Relaxed structures: BaPdP

Films of BaPdP with (100) faces were cut to different thicknesses. Each has the bulk's composition, and bare surfaces. Indices refer to the conventional cell of the ordered crystal (I41md). The in-plane lattice was held at the bulk's, and all atoms relaxed.

BaPdP (I41md), relaxed in PBEsol:
{"group": "I4_1md", "cell": {"a": 4.373, "c": 14.485}, "sites": [["Ba", "4a", 0, 0, 0.7498], ["P", "4a", 0, 0, 0.168], ["Pd", "4a", 0, 0, 0.3355]]}

BaPdP (I41md), relaxed in r2SCAN+SOC:
{"group": "I4_1md", "cell": {"a": 4.437, "c": 14.675}, "sites": [["Ba", "4a", 0, 0, 0.7499], ["P", "4a", 0, 0, 0.168], ["Pd", "4a", 0, 0, 0.3354]]}

The (100) surface of BaPdP (I41md), 4.4 Å film, relaxed in r2SCAN:
12
Lattice="4.4369 0 0 0 14.6781 0 0 0 15.1867" pbc="T T F"
Ba 2.218 6.602 5.823
Ba 0 11.575 6.022
P 0 4.526 7
Pd 2.218 13.939 7.134
P 0 8.755 7.244
Pd 0 2.21 7.505
Pd 2.218 9.549 7.681
P 2.218 1.416 7.943
Pd 0 6.6 8.052
P 2.218 11.865 8.187
Ba 2.218 4.236 9.165
Ba 0 13.941 9.363

The (100) surface of BaPdP (I41md), 4.4 Å film, relaxed in PBEsol:
12
Lattice="4.3734 0 0 0 14.4846 0 0 0 15.1867" pbc="T T F"
Ba 2.187 6.523 5.823
Ba 0 11.448 6.059
P 0 4.448 6.963
P 0 8.645 7.235
Pd 2.187 13.744 7.154
Pd 0 2.171 7.495
Pd 2.187 9.414 7.692
P 2.187 1.402 7.952
Pd 0 6.501 8.033
P 2.187 11.691 8.223
Ba 2.187 4.205 9.127
Ba 0 13.766 9.364

The (100) surface of BaPdP (I41md), 4.4 Å film, relaxed in r2SCAN+SOC:
12
Lattice="4.4366 0 0 0 14.6763 0 0 0 15.1867" pbc="T T F"
Ba 2.218 6.601 5.819
Ba 0 11.578 6.023
P 0 4.523 6.996
Pd 2.218 13.935 7.14
P 0 8.752 7.236
Pd 0 2.212 7.511
Pd 2.218 9.551 7.675
P 2.218 1.414 7.95
Pd 0 6.597 8.046
P 2.218 11.861 8.191
Ba 2.218 4.239 9.164
Ba 0 13.939 9.367

The (100) surface of BaPdP (I41md), 6.6 Å film, relaxed in r2SCAN:
18
Lattice="4.4369 0 0 0 14.6781 0 0 0 17.3733" pbc="T T F"
Pd 0 2.342 6.148
P 2.218 1.393 6.225
Ba 2.218 6.915 6.453
P 0 4.648 6.696
Ba 0 11.292 6.67
Pd 2.218 13.79 6.83
Ba 0 0.27 8.687
Ba 2.218 3.427 8.687
Pd 0 6.037 8.687
P 0 8.455 8.687
Pd 2.218 9.621 8.687
P 2.218 12.235 8.687
Pd 2.218 13.79 10.543
P 0 4.648 10.678
Ba 0 11.292 10.704
Ba 2.218 6.915 10.92
P 2.218 1.393 11.148
Pd 0 2.342 11.225

The (100) surface of BaPdP (I41md), 6.6 Å film, relaxed in PBEsol:
18
Lattice="4.3734 0 0 0 14.4846 0 0 0 17.3733" pbc="T T F"
P 2.187 1.352 6.239
Pd 0 2.305 6.206
Ba 2.187 6.865 6.499
P 0 4.6 6.718
Ba 0 11.148 6.667
Pd 2.187 13.579 6.841
Ba 0 0.246 8.687
Ba 2.187 3.37 8.687
Pd 0 5.955 8.687
P 0 8.365 8.687
Pd 2.187 9.53 8.687
P 2.187 12.046 8.687
Pd 2.187 13.579 10.532
P 0 4.6 10.656
Ba 0 11.148 10.707
Ba 2.187 6.865 10.874
P 2.187 1.352 11.135
Pd 0 2.305 11.167

The (100) surface of BaPdP (I41md), 6.6 Å film, relaxed in r2SCAN+SOC:
18
Lattice="4.4366 0 0 0 14.6763 0 0 0 17.3733" pbc="T T F"
P 2.218 1.388 6.218
Pd 0 2.341 6.157
Ba 2.218 6.921 6.458
P 0 4.65 6.695
Ba 0 11.29 6.669
Pd 2.218 13.787 6.828
Ba 0 0.266 8.687
Ba 2.218 3.425 8.687
Pd 0 6.032 8.687
P 0 8.457 8.687
Pd 2.218 9.623 8.687
P 2.218 12.233 8.687
Pd 2.218 13.787 10.545
P 0 4.65 10.679
Ba 0 11.29 10.704
Ba 2.218 6.921 10.915
P 2.218 1.388 11.156
Pd 0 2.341 11.216

The (100) surface of BaPdP (I41md), 8.7 Å film, relaxed in r2SCAN:
24
Lattice="4.4369 0 0 0 14.6781 0 0 0 19.56" pbc="T T F"
Ba 2.218 6.755 6.199
P 2.218 1.486 6.299
Pd 0 2.219 6.443
Ba 0 11.539 6.543
P 0 4.521 6.772
Pd 2.218 13.993 7.042
P 0 8.499 7.929
Pd 2.218 9.7 8.133
Pd 0 6.063 8.595
P 2.218 12.229 8.698
Ba 2.218 3.421 8.961
Ba 0 0.111 9.116
Ba 2.218 7.45 10.443
Ba 0 10.76 10.599
P 0 4.89 10.862
Pd 2.218 13.402 10.965
Pd 0 2.361 11.427
P 2.218 1.16 11.631
Pd 0 6.654 12.518
P 2.218 11.86 12.788
Ba 2.218 4.2 13.017
Pd 2.218 9.558 13.117
P 0 8.825 13.261
Ba 0 14.094 13.36

The (100) surface of BaPdP (I41md), 8.7 Å film, relaxed in PBEsol:
24
Lattice="4.3734 0 0 0 14.4846 0 0 0 19.56" pbc="T T F"
P 2.187 1.433 6.296
Ba 2.187 6.713 6.261
Pd 0 2.187 6.453
Ba 0 11.405 6.594
P 0 4.472 6.776
Pd 2.187 13.763 7.052
P 0 8.401 7.996
Pd 2.187 9.6 8.188
Pd 0 5.971 8.607
P 2.187 12.064 8.758
Ba 2.187 3.354 8.932
Ba 0 0.111 9.099
Ba 2.187 7.353 10.461
Ba 0 10.597 10.628
P 0 4.821 10.802
Pd 2.187 13.213 10.953
Pd 0 2.358 11.372
P 2.187 1.158 11.564
Pd 0 6.521 12.508
P 2.187 11.714 12.784
Ba 2.187 4.163 12.966
Pd 2.187 9.429 13.107
P 0 8.675 13.264
Ba 0 13.955 13.299

The (100) surface of BaPdP (I41md), 8.7 Å film, relaxed in r2SCAN+SOC:
24
Lattice="4.4366 0 0 0 14.6763 0 0 0 19.56" pbc="T T F"
Ba 2.218 6.757 6.201
P 2.218 1.481 6.309
Pd 0 2.222 6.444
Ba 0 11.534 6.541
P 0 4.526 6.771
Pd 2.218 13.979 7.032
P 0 8.499 7.939
Pd 2.218 9.7 8.137
Pd 0 6.064 8.598
P 2.218 12.227 8.697
Ba 2.218 3.426 8.956
Ba 0 0.112 9.106
Ba 2.218 7.45 10.454
Ba 0 10.764 10.604
P 0 4.888 10.863
Pd 2.218 13.402 10.962
Pd 0 2.362 11.423
P 2.218 1.161 11.62
Pd 0 6.64 12.528
P 2.218 11.865 12.789
Ba 2.218 4.196 13.019
Pd 2.218 9.56 13.116
P 0 8.819 13.251
Ba 0 14.095 13.359

The (100) surface of BaPdP (I41md), 10.9 Å film, relaxed in r2SCAN:
30
Lattice="4.4369 0 0 0 14.6781 0 0 0 21.7466" pbc="T T F"
P 2.218 1.385 6.305
Pd 0 2.327 6.289
Ba 2.218 6.895 6.351
Ba 0 11.355 6.585
P 0 4.658 6.743
Pd 2.218 13.76 6.772
P 0 8.524 8.33
Pd 2.218 9.681 8.378
Ba 0 0.075 8.724
Pd 0 6.103 8.675
P 2.218 12.195 8.675
Ba 2.218 3.563 8.751
P 2.218 1.146 10.873
Pd 0 2.489 10.873
P 0 4.97 10.873
Ba 2.218 7.455 10.873
Ba 0 10.934 10.873
Pd 2.218 13.304 10.873
Ba 0 0.075 13.022
Ba 2.218 3.563 12.996
Pd 0 6.103 13.071
P 2.218 12.195 13.071
P 0 8.524 13.416
Pd 2.218 9.681 13.369
P 0 4.658 15.004
Pd 2.218 13.76 14.975
Ba 0 11.355 15.161
P 2.218 1.385 15.442
Ba 2.218 6.895 15.396
Pd 0 2.327 15.458

The (100) surface of BaPdP (I41md), 10.9 Å film, relaxed in PBEsol:
30
Lattice="4.3734 0 0 0 14.4846 0 0 0 21.7466" pbc="T T F"
Pd 0 2.294 6.344
P 2.187 1.357 6.379
Ba 2.187 6.831 6.413
Ba 0 11.203 6.632
P 0 4.599 6.776
Pd 2.187 13.549 6.816
P 0 8.414 8.378
Pd 2.187 9.568 8.411
Ba 0 0.074 8.743
Pd 0 6.02 8.703
P 2.187 12.026 8.72
Ba 2.187 3.521 8.776
P 2.187 1.132 10.873
Pd 0 2.443 10.873
P 0 4.901 10.873
Ba 2.187 7.367 10.873
Ba 0 10.783 10.873
Pd 2.187 13.148 10.873
Ba 0 0.074 13.004
Ba 2.187 3.521 12.97
Pd 0 6.02 13.044
P 2.187 12.026 13.027
Pd 2.187 9.568 13.336
P 0 8.414 13.369
Pd 2.187 13.549 14.93
P 0 4.599 14.97
Ba 0 11.203 15.115
Ba 2.187 6.831 15.334
P 2.187 1.357 15.368
Pd 0 2.294 15.402

The (100) surface of BaPdP (I41md), 10.9 Å film, relaxed in r2SCAN+SOC:
30
Lattice="4.4366 0 0 0 14.6763 0 0 0 21.7466" pbc="T T F"
P 2.218 1.385 6.306
Pd 0 2.324 6.289
Ba 2.218 6.894 6.349
Ba 0 11.352 6.585
P 0 4.659 6.738
Pd 2.218 13.758 6.775
P 0 8.524 8.328
Pd 2.218 9.679 8.379
Ba 0 0.076 8.726
Ba 2.218 3.564 8.749
Pd 0 6.103 8.676
P 2.218 12.193 8.675
P 2.218 1.148 10.873
Pd 0 2.489 10.873
P 0 4.969 10.873
Ba 2.218 7.45 10.873
Ba 0 10.932 10.873
Pd 2.218 13.303 10.873
Ba 0 0.076 13.02
Ba 2.218 3.564 12.998
Pd 0 6.103 13.071
P 2.218 12.193 13.072
P 0 8.524 13.419
Pd 2.218 9.679 13.368
P 0 4.659 15.009
Pd 2.218 13.758 14.972
Ba 0 11.352 15.162
P 2.218 1.385 15.44
Ba 2.218 6.894 15.397
Pd 0 2.324 15.457
